Relaxed structures: Sc2BiSbO8

Films of Sc2BiSbO8 were cut with (010) or (100) faces. Each has the bulk's composition, and bare surfaces. Indices refer to the conventional cell of the ordered crystal (Cmmm). The in-plane lattice was held at the bulk's, and all atoms relaxed.

The (010) surface of Sc2BiSbO8 (Cmmm), 10.4 Å film, relaxed in r2SCAN:
36
Lattice="6.4298 0 0 0 6.6611 0 0 0 22.5856" pbc="T T F"
O 1.694 3.331 6.495
O 4.736 3.331 6.495
Bi 0 3.331 7.707
O 0 1.248 7.764
O 3.215 1.319 7.752
Sb 3.215 3.331 7.764
O 3.215 5.342 7.752
O 0 5.413 7.764
Sc 1.641 0 7.943
Sc 4.789 0 7.943
O 1.695 3.331 9.15
O 4.735 3.331 9.15
O 1.692 0 9.979
O 4.738 0 9.979
Bi 0 0 11.293
Sb 3.215 0 11.293
O 3.215 1.944 11.293
O 0 2.021 11.293
Sc 1.652 3.331 11.293
Sc 4.778 3.331 11.293
O 0 4.64 11.293
O 3.215 4.717 11.293
O 1.692 0 12.606
O 4.738 0 12.606
O 1.695 3.331 13.436
O 4.735 3.331 13.436
Sc 1.641 0 14.642
Sc 4.789 0 14.642
O 0 1.248 14.821
O 3.215 1.319 14.834
Sb 3.215 3.331 14.821
O 3.215 5.342 14.834
O 0 5.413 14.821
Bi 0 3.331 14.879
O 1.694 3.331 16.091
O 4.736 3.331 16.091

The (010) surface of Sc2BiSbO8 (Cmmm), 10.4 Å film, relaxed in PBEsol:
36
Lattice="6.4288 0 0 0 6.6559 0 0 0 22.5856" pbc="T T F"
O 1.692 3.328 6.481
O 4.737 3.328 6.481
O 3.214 1.306 7.75
Bi 0 3.328 7.71
O 3.214 5.35 7.75
O 0 1.236 7.757
Sb 3.214 3.328 7.763
O 0 5.42 7.757
Sc 1.64 0 7.944
Sc 4.788 0 7.944
O 1.692 3.328 9.159
O 4.737 3.328 9.159
O 1.689 0 9.971
O 4.739 0 9.971
Bi 0 0 11.293
Sb 3.214 0 11.293
O 0 2.032 11.293
O 3.214 1.954 11.293
Sc 1.65 3.328 11.293
Sc 4.779 3.328 11.293
O 0 4.624 11.293
O 3.214 4.702 11.293
O 1.689 0 12.614
O 4.739 0 12.614
O 1.692 3.328 13.427
O 4.737 3.328 13.427
Sc 1.64 0 14.642
Sc 4.788 0 14.642
O 0 1.236 14.828
O 3.214 1.306 14.836
Sb 3.214 3.328 14.823
O 3.214 5.35 14.836
O 0 5.42 14.828
Bi 0 3.328 14.876
O 1.692 3.328 16.105
O 4.737 3.328 16.105

The (100) surface of Sc2BiSbO8 (Cmmm), 10.0 Å film, relaxed in r2SCAN:
36
Lattice="6.4298 0 0 0 6.9233 0 0 0 22.3646" pbc="T T F"
O 3.215 0 6.526
O 0 0 6.675
O 1.791 2.17 7.553
O 4.639 2.17 7.553
O 1.791 4.754 7.553
O 4.639 4.754 7.553
Sc 1.648 0 7.718
Sc 4.782 0 7.718
Bi 0 3.462 7.775
Sb 3.215 3.462 7.95
O 0 0 9.158
O 3.215 0 9.236
O 0 3.462 9.826
O 3.215 3.462 9.836
Bi 0 0 11.182
Sb 3.215 0 11.182
O 1.698 1.36 11.182
O 4.732 1.36 11.182
Sc 1.6 3.462 11.182
Sc 4.83 3.462 11.182
O 1.698 5.563 11.182
O 4.732 5.563 11.182
O 0 3.462 12.538
O 3.215 3.462 12.529
O 3.215 0 13.128
O 0 0 13.207
Sb 3.215 3.462 14.414
Sc 1.648 0 14.647
Sc 4.782 0 14.647
Bi 0 3.462 14.59
O 1.791 2.17 14.812
O 4.639 2.17 14.812
O 1.791 4.754 14.812
O 4.639 4.754 14.812
O 0 0 15.689
O 3.215 0 15.838

The (100) surface of Sc2BiSbO8 (Cmmm), 10.0 Å film, relaxed in PBEsol:
36
Lattice="6.4288 0 0 0 6.9235 0 0 0 22.3646" pbc="T T F"
O 3.214 0 6.546
O 0 0 6.69
O 1.786 2.161 7.529
O 4.642 2.161 7.529
O 1.786 4.762 7.529
O 4.642 4.762 7.529
Sc 1.647 0 7.724
Sc 4.782 0 7.724
Bi 0 3.462 7.784
Sb 3.214 3.462 7.942
O 0 0 9.148
O 3.214 0 9.229
O 0 3.462 9.845
O 3.214 3.462 9.839
Bi 0 0 11.182
Sb 3.214 0 11.182
O 1.699 1.37 11.182
O 4.729 1.37 11.182
Sc 1.6 3.462 11.182
Sc 4.829 3.462 11.182
O 1.699 5.554 11.182
O 4.729 5.554 11.182
O 0 3.462 12.52
O 3.214 3.462 12.525
O 3.214 0 13.136
O 0 0 13.217
Sb 3.214 3.462 14.423
Sc 1.647 0 14.64
Sc 4.782 0 14.64
Bi 0 3.462 14.581
O 1.786 2.161 14.835
O 4.642 2.161 14.835
O 1.786 4.762 14.835
O 4.642 4.762 14.835
O 0 0 15.675
O 3.214 0 15.819
